Tetragonal Ni4Ag5 from first principles

Ni4Ag5 was modelled from Ni4Cu5 (I4/mmm) by replacing Cu by Ag.

The geometry is from r2SCAN (our DFT code, 500 eV cutoff) under symmetry constraints. Values from PBEsol (our DFT code) and the machine-learned potential MACE-MPA-0 follow a separate relaxation.

Computing times, on virtual CPUs of a shared AMD EPYC server
Method | k-points | One run
r2SCAN (our DFT code) | 10×10×10 | 2 min on 2 CPUs
PBEsol (our DFT code) | 10×10×10 | 2.2 min on 1 CPU
r2SCAN+rVV10 (our DFT code) | 10×10×10 | 76 s on 2 CPUs
mTASK (VASP) | 10×10×10 | not given
MACE-MPA-0 | n/a | under 1 s on 1 CPU
PBEsol+DMFT (w2dynamics) | 10×10×10 | not given
One run is the wall time to compute the 9-atom cell from scratch, at fixed geometry with those k-points, plus any analysis of its bands, orbitals and charges, which differs between methods. DMFT's k-points and times are for primitive cells, which can have fewer atoms, and one run covers its bands and all the iterations of its loop.

r2SCAN tends to overstate a metal's moments. The density of states is a broadened average over interpolated bands, and can be 20% or more from the value at the Fermi level itself. Bulk Ni4Ag5 was computed with parallel spins. At its relaxed geometry under PBEsol, one antiparallel start ends within 15 meV per magnetic atom, so the true order is left open. That test may not hold for r2SCAN, which finds much larger moments.

The crystal is tetragonal (I4/mmm). Its primitive cell in POSCAR format:
Ni4Ag5
1.0
-4.1005 4.1005 1.923
4.1005 -4.1005 1.923
4.1005 4.1005 -1.923
Ni Ag
4 5
Direct
0 0.3589 0.3589
0 0.6411 0.6411
0.3589 0 0.3589
0.6411 0 0.6411
0 0 0
0.3297 0.3297 0.6594
0.6703 0.6703 0.3406
0.3297 0.6703 0
0.6703 0.3297 0

Formation energy (eV/atom): r2SCAN gives 0.238, PBEsol gives 0.209, MACE-MPA-0 gives 0.208
Spin moment per atom (μB): r2SCAN gives 0.26, PBEsol gives 0.15
Volume per atom (Å³): r2SCAN gives 14.37, PBEsol gives 13.91, MACE-MPA-0 gives 14.89
Bulk modulus (GPa): r2SCAN gives 127, PBEsol gives 148, MACE-MPA-0 gives 112
Density of states at E_F (states/eV per atom): r2SCAN gives 0.56, PBEsol gives 0.96

It has no band gap in r2SCAN, and the states at the Fermi level are mainly Ni d. Dynamical mean-field theory (PBEsol+DMFT in w2dynamics; U = 8.5 eV and J = 0.93 eV on Ni d) describes the paramagnet at 600 K. Such results depend on U and J. The paramagnet is a Fermi liquid. It has a mass enhancement of 2.7 and no large unscreened d moment.

At 0 K, PBEsol finds no imaginary vibration at the zone centre. In r2SCAN it is unstable against its elements.